Crystal record: Al4NAsSb2 (R3m)

This crystal was built from Ga4NAsSb2 (R3m; itself made from GaAs by substitution) by replacing Ga by Al.

How was it computed?
Structure relaxed by LDA in the program VASP. Relaxed separately: the machine-learned potential MACE-MPA-0.

Computing times, on virtual CPUs of a shared server
Method | k-points | One run
LDA (VASP) | 11×11×11 | 6 min on 1 CPU
r2SCAN (VASP) | 11×11×11 | 5.8 min on 4 CPUs
MACE-MPA-0 | n/a | under 1 s on 1 CPU
One run is the wall time to compute the 8-atom cell from scratch, at fixed geometry with those k-points, plus any analysis of its bands, orbitals and charges, which differs between methods.

A machine-learned potential finds that this structure, once disturbed, distorts and gains at least 171 meV per atom. The density of states is a broadened average over interpolated bands, and can be 20% or more from the value at the Fermi level itself.

Where are the atoms?
The crystal is trigonal (R3m). Its primitive cell in extended XYZ format, in Å:
8
Lattice="1.9597 3.3943 0 -1.9597 3.3943 0 0 -2.2629 13.2327" pbc="T T T"
N 0 4.526 0.865
Al 0 0 0.483
Al 0 0 9.88
Al 0 2.263 6.592
Al 0 4.526 2.72
As 0 0 7.446
Sb 0 4.526 11.061
Sb 0 2.263 3.96

What does the calculation predict?
Method | Formation energy (eV/atom) | Volume per atom (Å³) | Density of states at E_F (states/eV per atom)
LDA | −0.165 | 22.01 | 0.20
MACE-MPA-0 | −0.189 | 22.76 | n/a

It has no band gap in LDA.

What is known of its stability?
At 0 K, MACE-MPA-0 finds it unstable against strain.